Relaxed structures: Y2RhNiAl

Films of Y2RhNiAl with (100) faces were cut to different thicknesses. Each has the bulk's composition, and bare surfaces. Indices refer to the conventional cell of the ordered crystal (Imm2). The in-plane lattice was held at the bulk's, and all atoms relaxed.

Y2RhNiAl (Imm2), relaxed in PBEsol:
{"group": "Imm2", "cell": {"a": 4.125, "b": 8.325, "c": 5.499}, "sites": [["Al", "2b", 0, 0.5, 0.4943], ["Ni", "2a", 0, 0, 0.7453], ["Rh", "2a", 0, 0, 0.2706], ["Y", "4d", 0, 0.2983, 0.9981]]}

Y2RhNiAl (Imm2), relaxed in r2SCAN+rVV10:
{"group": "Imm2", "cell": {"a": 4.139, "b": 8.367, "c": 5.543}, "sites": [["Al", "2b", 0, 0.5, 0.494], ["Ni", "2a", 0, 0, 0.7467], ["Rh", "2a", 0, 0, 0.2694], ["Y", "4d", 0, 0.2985, 0.9981]]}

The (100) surface of Y2RhNiAl (Imm2), 4.1 Å film, relaxed in r2SCAN:
10
Lattice="8.3977 0 0 0 5.5639 0 0 0 15.059" pbc="T T F"
Al 0 0.048 6.205
Y 2.002 2.774 6.408
Y 6.395 2.774 6.408
Rh 4.199 1.181 7.143
Ni 4.199 4.316 7.105
Rh 0 3.963 7.916
Ni 0 1.534 7.954
Y 2.196 5.556 8.652
Y 6.201 5.556 8.652
Al 4.199 2.83 8.854

The (100) surface of Y2RhNiAl (Imm2), 4.1 Å film, relaxed in PBEsol:
10
Lattice="8.3254 0 0 0 5.4995 0 0 0 15.059" pbc="T T F"
Al 0 0.046 6.195
Y 1.962 2.743 6.421
Y 6.363 2.743 6.421
Rh 4.163 1.181 7.114
Ni 4.163 4.25 7.079
Rh 0 3.931 7.945
Ni 0 1.501 7.98
Y 2.201 5.493 8.638
Y 6.125 5.493 8.638
Al 4.163 2.796 8.864

The (100) surface of Y2RhNiAl (Imm2), 4.1 Å film, relaxed in r2SCAN+rVV10:
10
Lattice="8.3669 0 0 0 5.5429 0 0 0 15.059" pbc="T T F"
Al 0 0.045 6.196
Y 1.997 2.766 6.4
Y 6.37 2.766 6.4
Rh 4.183 1.177 7.143
Ni 4.183 4.296 7.11
Ni 0 1.525 7.949
Rh 0 3.949 7.917
Y 2.187 5.537 8.659
Y 6.18 5.537 8.659
Al 4.183 2.817 8.863

The (100) surface of Y2RhNiAl (Imm2), 6.2 Å film, relaxed in r2SCAN:
15
Lattice="8.3977 0 0 0 5.5639 0 0 0 17.1181" pbc="T T F"
Y 1.867 2.79 6.464
Y 6.531 2.79 6.464
Al 0 0.036 6.617
Rh 4.199 1.208 6.637
Ni 4.199 4.266 6.699
Y 2.516 0.028 8.559
Y 5.882 0.028 8.559
Ni 0 1.501 8.559
Al 4.199 2.754 8.559
Rh 0 4.003 8.559
Ni 4.199 4.266 10.419
Al 0 0.036 10.501
Rh 4.199 1.208 10.481
Y 1.867 2.79 10.655
Y 6.531 2.79 10.655

The (100) surface of Y2RhNiAl (Imm2), 6.2 Å film, relaxed in PBEsol:
15
Lattice="8.3254 0 0 0 5.4995 0 0 0 17.1181" pbc="T T F"
Y 1.832 2.758 6.48
Y 6.493 2.758 6.48
Al 0 0.03 6.606
Rh 4.163 1.204 6.644
Ni 4.163 4.214 6.698
Y 2.495 0.029 8.559
Y 5.83 0.029 8.559
Ni 0 1.473 8.559
Al 4.163 2.729 8.559
Rh 0 3.952 8.559
Ni 4.163 4.214 10.42
Al 0 0.03 10.512
Rh 4.163 1.204 10.474
Y 1.832 2.758 10.638
Y 6.493 2.758 10.638

The (100) surface of Y2RhNiAl (Imm2), 6.2 Å film, relaxed in r2SCAN+rVV10:
15
Lattice="8.3669 0 0 0 5.5429 0 0 0 17.1181" pbc="T T F"
Y 1.856 2.78 6.455
Y 6.511 2.78 6.455
Al 0 0.035 6.61
Rh 4.183 1.205 6.64
Ni 4.183 4.249 6.701
Y 2.502 0.029 8.559
Y 5.865 0.029 8.559
Ni 0 1.494 8.559
Al 4.183 2.745 8.559
Rh 0 3.984 8.559
Ni 4.183 4.249 10.417
Al 0 0.035 10.508
Rh 4.183 1.205 10.478
Y 1.856 2.78 10.663
Y 6.511 2.78 10.663

The (100) surface of Y2RhNiAl (Imm2), 8.2 Å film, relaxed in r2SCAN:
20
Lattice="8.3977 0 0 0 5.5639 0 0 0 19.1771" pbc="T T F"
Y 1.846 2.778 6.43
Y 6.552 2.778 6.43
Al 0 0.034 6.472
Rh 4.199 1.238 6.724
Ni 4.199 4.267 6.765
Ni 0 1.464 8.435
Rh 0 4.019 8.393
Y 2.5 0.021 8.568
Y 5.897 0.021 8.568
Al 4.199 2.781 8.662
Al 0 5.563 10.515
Y 1.699 2.803 10.609
Y 6.699 2.803 10.609
Ni 4.199 4.246 10.742
Rh 4.199 1.237 10.784
Ni 0 1.485 12.412
Rh 0 4.02 12.453
Al 4.199 2.816 12.705
Y 2.353 5.56 12.747
Y 6.044 5.56 12.747

The (100) surface of Y2RhNiAl (Imm2), 8.2 Å film, relaxed in PBEsol:
20
Lattice="8.3254 0 0 0 5.4995 0 0 0 19.1771" pbc="T T F"
Al 0 0.036 6.473
Y 1.826 2.749 6.455
Y 6.5 2.749 6.455
Rh 4.163 1.23 6.734
Ni 4.163 4.214 6.773
Ni 0 1.447 8.444
Rh 0 3.963 8.399
Y 2.477 0.02 8.572
Y 5.848 0.02 8.572
Al 4.163 2.75 8.676
Al 0 0 10.501
Y 1.686 2.769 10.605
Y 6.64 2.769 10.605
Ni 4.163 4.197 10.734
Rh 4.163 1.213 10.778
Ni 0 1.465 12.404
Rh 0 3.98 12.443
Y 2.337 -0.001 12.722
Y 5.988 -0.001 12.722
Al 4.163 2.786 12.704

The (100) surface of Y2RhNiAl (Imm2), 8.2 Å film, relaxed in r2SCAN+rVV10:
20
Lattice="8.3669 0 0 0 5.5429 0 0 0 19.1771" pbc="T T F"
Y 1.84 2.769 6.428
Y 6.527 2.769 6.428
Al 0 0.033 6.471
Rh 4.183 1.232 6.728
Ni 4.183 4.251 6.767
Ni 0 1.457 8.437
Rh 0 4.001 8.397
Y 2.489 0.022 8.571
Y 5.878 0.022 8.571
Al 4.183 2.772 8.665
Al 0 0.001 10.513
Y 1.694 2.793 10.606
Y 6.673 2.793 10.606
Ni 4.183 4.229 10.74
Rh 4.183 1.23 10.78
Ni 0 1.479 12.41
Rh 0 4.004 12.45
Al 4.183 2.805 12.706
Y 2.344 5.541 12.749
Y 6.023 5.541 12.749
